Relaxed structures: LaAu2Ag2

Films of LaAu2Ag2 with (100) faces were cut to different thicknesses. Each has the bulk's composition, and bare surfaces. Indices refer to the conventional cell of the ordered crystal (I4/mmm). The in-plane lattice was held at the bulk's, and all atoms relaxed.

LaAu2Ag2 (I4/mmm), relaxed in r2SCAN:
{"group": "I4/mmm", "cell": {"a": 4.061, "c": 13.428}, "sites": [["Ag", "4d", 0, 0.5, 0.25], ["Au", "4e", 0, 0, 0.3964], ["La", "2a", 0, 0, 0]]}

The (100) surface of LaAu2Ag2 (I4/mmm), 4.0 Å film, relaxed in r2SCAN:
10
Lattice="13.4281 0 0 0 4.061 0 0 0 15.0119" pbc="T T F"
Au 1.427 2.031 6.226
Au 12.002 2.031 6.226
Ag 3.363 0 6.594
Ag 10.065 0 6.594
La 6.714 2.031 7.181
La 0 0 7.831
Ag 3.351 2.031 8.417
Ag 10.077 2.031 8.417
Au 5.287 0 8.786
Au 8.141 0 8.786

The (100) surface of LaAu2Ag2 (I4/mmm), 4.0 Å film, relaxed in PBEsol:
10
Lattice="13.2317 0 0 0 4.0156 0 0 0 15.0119" pbc="T T F"
Au 1.395 2.008 6.22
Au 11.837 2.008 6.22
Ag 3.298 0 6.61
Ag 9.934 0 6.61
La 6.616 2.008 7.175
La 0 0 7.837
Ag 3.318 2.008 8.402
Ag 9.913 2.008 8.402
Au 5.221 0 8.792
Au 8.011 0 8.792

The (100) surface of LaAu2Ag2 (I4/mmm), 6.0 Å film, relaxed in r2SCAN:
15
Lattice="13.4281 0 0 0 4.061 0 0 0 17.0239" pbc="T T F"
Ag 3.345 0 6.548
Ag 10.083 0 6.548
Au 1.364 2.031 6.541
Au 12.064 2.031 6.541
La 6.714 2.031 6.682
La 0 0 8.512
Au 5.319 0 8.512
Au 8.109 0 8.512
Ag 3.402 2.031 8.512
Ag 10.026 2.031 8.512
La 6.714 2.031 10.342
Ag 3.345 0 10.476
Ag 10.083 0 10.476
Au 1.364 2.031 10.482
Au 12.064 2.031 10.482

The (100) surface of LaAu2Ag2 (I4/mmm), 6.0 Å film, relaxed in PBEsol:
15
Lattice="13.2317 0 0 0 4.0156 0 0 0 17.0239" pbc="T T F"
Ag 3.293 0 6.572
Ag 9.939 0 6.572
Au 1.346 2.008 6.555
Au 11.886 2.008 6.555
La 6.616 2.008 6.687
La 0 0 8.512
Au 5.249 0 8.512
Au 7.982 0 8.512
Ag 3.352 2.008 8.512
Ag 9.88 2.008 8.512
La 6.616 2.008 10.337
Ag 3.293 0 10.452
Ag 9.939 0 10.452
Au 1.346 2.008 10.469
Au 11.886 2.008 10.469

The (100) surface of LaAu2Ag2 (I4/mmm), 8.0 Å film, relaxed in r2SCAN:
20
Lattice="13.4281 0 0 0 4.061 0 0 0 19.0358" pbc="T T F"
Au 1.402 2.031 6.402
Au 12.026 2.031 6.402
Ag 3.424 0 6.543
Ag 10.005 0 6.543
La 6.714 2.031 6.875
La 0 0 8.239
Ag 3.406 2.031 8.462
Ag 10.022 2.031 8.462
Au 5.323 0 8.627
Au 8.105 0 8.627
Au 1.391 2.031 10.408
Au 12.037 2.031 10.408
Ag 3.308 0 10.574
Ag 10.12 0 10.574
La 6.714 2.031 10.797
La 0 0 12.161
Ag 3.291 2.031 12.493
Ag 10.138 2.031 12.493
Au 5.312 0 12.634
Au 8.116 0 12.634

The (100) surface of LaAu2Ag2 (I4/mmm), 8.0 Å film, relaxed in PBEsol:
20
Lattice="13.2317 0 0 0 4.0156 0 0 0 19.0358" pbc="T T F"
Au 1.376 2.008 6.418
Au 11.856 2.008 6.418
Ag 3.343 0 6.592
Ag 9.889 0 6.592
La 6.616 2.008 6.897
La 0 0 8.249
Ag 3.355 2.008 8.478
Ag 9.877 2.008 8.478
Au 5.254 0 8.646
Au 7.978 0 8.646
Au 1.362 2.008 10.39
Au 11.87 2.008 10.39
Ag 3.261 0 10.558
Ag 9.971 0 10.558
La 6.616 2.008 10.787
La 0 0 12.138
Ag 3.273 2.008 12.443
Ag 9.959 2.008 12.443
Au 5.24 0 12.618
Au 7.992 0 12.618
